Relaxed structures: K2Te

One point defect at a time was put into K2Te: K vacancy; Te vacancy. The perfect cell has 24 atoms. Its lattice was held, and the atoms relaxed.

A neutral K vacancy in K2Te (Fm-3m), 24-atom cell, spin-polarized, relaxed in r2SCAN (VASP):
{"group": "F-43m", "cell": {"a": 16.372}, "sites": [["K", "4a", 0, 0, 0], ["K", "4b", 0, 0, 0.5], ["K", "4c", 0.25, 0.25, 0.25], ["K", "24f", 0, 0, 0.2478], ["K", "24g", 0.0076, 0.25, 0.75], ["Te", "16e", 0.121, 0.121, 0.621], ["Te", "16e", 0.125, 0.125, 0.125]]}

A neutral K vacancy in K2Te (Fm-3m), 24-atom cell, spin-polarized, relaxed in PBE (VASP):
{"group": "F-43m", "cell": {"a": 16.474}, "sites": [["K", "4a", 0, 0, 0], ["K", "4b", 0, 0, 0.5], ["K", "4c", 0.25, 0.25, 0.25], ["K", "24f", 0, 0, 0.2483], ["K", "24g", 0.0084, 0.25, 0.75], ["Te", "16e", 0.1211, 0.1211, 0.6211], ["Te", "16e", 0.1249, 0.1249, 0.1249]]}

A neutral Te vacancy in K2Te (Fm-3m), 24-atom cell, relaxed in r2SCAN (VASP):
{"group": "Fm-3m", "cell": {"a": 16.372}, "sites": [["K", "32f", 0.1246, 0.1246, 0.3754], ["K", "32f", 0.1262, 0.1262, 0.1262], ["Te", "4b", 0, 0, 0.5], ["Te", "24d", 0, 0.25, 0.25]]}

A neutral Te vacancy in K2Te (Fm-3m), 24-atom cell, relaxed in PBE (VASP):
{"group": "Fm-3m", "cell": {"a": 16.474}, "sites": [["K", "32f", 0.1245, 0.1245, 0.3755], ["K", "32f", 0.1263, 0.1263, 0.1263], ["Te", "4b", 0, 0, 0.5], ["Te", "24d", 0, 0.25, 0.25]]}
